Relaxed structures: Ni3Si

The amount of Re in Ni3Si was varied, by putting it in place of one Si atom in cells of 32 and 16 atoms. In each cell the atoms and the lattice relaxed.

Ni3Si (Pm-3m), relaxed in AM05 (VASP):
{"group": "Pm-3m", "cell": {"a": 3.455}, "sites": [["Ni", "3c", 0, 0.5, 0.5], ["Si", "1a", 0, 0, 0]]}

Ni3Si (Pm-3m), relaxed in HSE03 (our DFT code):
{"group": "Pm-3m", "cell": {"a": 3.465}, "sites": [["Ni", "3c", 0, 0.5, 0.5], ["Si", "1a", 0, 0, 0]]}

Re substituting for Si in Ni3Si (Pm-3m), 12.5% Re, relaxed in r2SCAN (our DFT code):
{"group": "Pm-3m", "cell": {"a": 6.962}, "sites": [["Ni", "12i", 0, 0.2512, 0.2512], ["Ni", "12j", 0.2507, 0.2507, 0.5], ["Re", "1a", 0, 0, 0], ["Si", "1b", 0.5, 0.5, 0.5], ["Si", "3c", 0, 0.5, 0.5], ["Si", "3d", 0, 0, 0.5]]}

Re substituting for Si in Ni3Si (Pm-3m), 12.5% Re, relaxed in PBEsol (our DFT code):
{"group": "Pm-3m", "cell": {"a": 6.954}, "sites": [["Ni", "12i", 0, 0.2509, 0.2509], ["Ni", "12j", 0.2506, 0.2506, 0.5], ["Re", "1a", 0, 0, 0], ["Si", "1b", 0.5, 0.5, 0.5], ["Si", "3c", 0, 0.5, 0.5], ["Si", "3d", 0, 0, 0.5]]}

Re substituting for Si in Ni3Si (Pm-3m), 12.5% Re, relaxed in OFR2 (VASP):
{"group": "Pm-3m", "cell": {"a": 6.951}, "sites": [["Ni", "12i", 0, 0.2512, 0.2512], ["Ni", "12j", 0.2507, 0.2507, 0.5], ["Re", "1a", 0, 0, 0], ["Si", "1b", 0.5, 0.5, 0.5], ["Si", "3c", 0, 0.5, 0.5], ["Si", "3d", 0, 0, 0.5]]}

Re substituting for Si in Ni3Si (Pm-3m), 12.5% Re, relaxed in HSE06 (our DFT code):
{"group": "Pm-3m", "cell": {"a": 6.954}, "sites": [["Ni", "12i", 0, 0.2509, 0.2509], ["Ni", "12j", 0.2507, 0.2507, 0.5], ["Re", "1a", 0, 0, 0], ["Si", "1b", 0.5, 0.5, 0.5], ["Si", "3c", 0, 0.5, 0.5], ["Si", "3d", 0, 0, 0.5]]}

Re substituting for Si in Ni3Si (Pm-3m), 25% Re, relaxed in r2SCAN (our DFT code):
{"group": "Im-3m", "cell": {"a": 6.995}, "sites": [["Ni", "24h", 0, 0.2507, 0.2507], ["Re", "2a", 0, 0, 0], ["Si", "6b", 0, 0, 0.5]]}

Re substituting for Si in Ni3Si (Pm-3m), 25% Re, relaxed in PBEsol (our DFT code):
{"group": "Im-3m", "cell": {"a": 6.985}, "sites": [["Ni", "24h", 0, 0.2505, 0.2505], ["Re", "2a", 0, 0, 0], ["Si", "6b", 0, 0, 0.5]]}

Re substituting for Si in Ni3Si (Pm-3m), 25% Re, relaxed in AM05 (VASP):
{"group": "Im-3m", "cell": {"a": 6.971}, "sites": [["Ni", "24h", 0, 0.2505, 0.2505], ["Re", "2a", 0, 0, 0], ["Si", "6b", 0, 0, 0.5]]}

Re substituting for Si in Ni3Si (Pm-3m), 25% Re, relaxed in OFR2 (VASP):
{"group": "Im-3m", "cell": {"a": 6.984}, "sites": [["Ni", "24h", 0, 0.2507, 0.2507], ["Re", "2a", 0, 0, 0], ["Si", "6b", 0, 0, 0.5]]}

Re substituting for Si in Ni3Si (Pm-3m), 25% Re, relaxed in LAK (VASP):
{"group": "Im-3m", "cell": {"a": 7.09}, "sites": [["Ni", "24h", 0, 0.251, 0.251], ["Re", "2a", 0, 0, 0], ["Si", "6b", 0, 0, 0.5]]}

Re substituting for Si in Ni3Si (Pm-3m), 25% Re, relaxed in HSE03 (our DFT code):
{"group": "Im-3m", "cell": {"a": 6.992}, "sites": [["Ni", "24h", 0, 0.2504, 0.2504], ["Re", "2a", 0, 0, 0], ["Si", "6b", 0, 0, 0.5]]}

Re substituting for Si in Ni3Si (Pm-3m), 25% Re, relaxed in HSE06 (our DFT code):
{"group": "Im-3m", "cell": {"a": 6.986}, "sites": [["Ni", "24h", 0, 0.2503, 0.2503], ["Re", "2a", 0, 0, 0], ["Si", "6b", 0, 0, 0.5]]}
